Relaxed structures: CaHg2Sb2

In CaHg2Sb2 at 4 GPa, every Hg atom was replaced by Zn, Sn or Pb. Each began in the structure of CaHg2Sb2, and the atoms and the lattice relaxed at 4 GPa within its symmetry.

CaHg2Sb2 (I4/mmm), at 4 GPa, relaxed in PBEsol (VASP):
{"group": "I4/mmm", "cell": {"a": 4.174, "c": 14.613}, "sites": [["Ca", "2a", 0, 0, 0], ["Hg", "4d", 0, 0.5, 0.25], ["Sb", "4e", 0, 0, 0.4009]]}

CaZn2Sb2 (I4/mmm), at 4 GPa, relaxed in PBEsol (VASP):
{"group": "I4/mmm", "cell": {"a": 4.003, "c": 13.953}, "sites": [["Ca", "2a", 0, 0, 0], ["Sb", "4e", 0, 0, 0.3801], ["Zn", "4d", 0, 0.5, 0.25]]}

CaSn2Sb2 (I4/mmm), at 4 GPa, relaxed in PBEsol (VASP):
{"group": "I4/mmm", "cell": {"a": 4.206, "c": 15.476}, "sites": [["Ca", "2a", 0, 0, 0], ["Sb", "4e", 0, 0, 0.4085], ["Sn", "4d", 0, 0.5, 0.25]]}

CaPb2Sb2 (I4/mmm), at 4 GPa, relaxed in PBEsol (VASP):
{"group": "I4/mmm", "cell": {"a": 4.337, "c": 15.451}, "sites": [["Ca", "2a", 0, 0, 0], ["Pb", "4d", 0, 0.5, 0.25], ["Sb", "4e", 0, 0, 0.4092]]}
